Relaxed structures: Ni8GeSi7

In Ni8GeSi7, every Ni atom was replaced by Co, Pd or Pt. Each began in the structure of Ni8GeSi7, and the atoms and the lattice relaxed within its symmetry.

Pd8GeSi7 (Pm), held on the lattice of Ni8GeSi7, relaxed in PBE:
{"group": "Pm", "cell": {"a": 5.233, "b": 3.356, "c": 11.303, "beta": 90.04}, "sites": [["Ge", "1b", 0.3341, 0.5, 0.9591], ["Pd", "1a", 0.0075, 0, 0.9074], ["Pd", "1a", 0.0153, 0, 0.4089], ["Pd", "1a", 0.5148, 0, 0.3427], ["Pd", "1a", 0.5195, 0, 0.8372], ["Pd", "1b", 0.4855, 0.5, 0.1618], ["Pd", "1b", 0.486, 0.5, 0.6566], ["Pd", "1b", 0.9808, 0.5, 0.0938], ["Pd", "1b", 0.9866, 0.5, 0.5912], ["Si", "1a", 0.1658, 0, 0.2106], ["Si", "1a", 0.1665, 0, 0.7097], ["Si", "1a", 0.6666, 0, 0.0417], ["Si", "1a", 0.6669, 0, 0.5399], ["Si", "1b", 0.3346, 0.5, 0.4595], ["Si", "1b", 0.8347, 0.5, 0.2916], ["Si", "1b", 0.8347, 0.5, 0.7884]]}
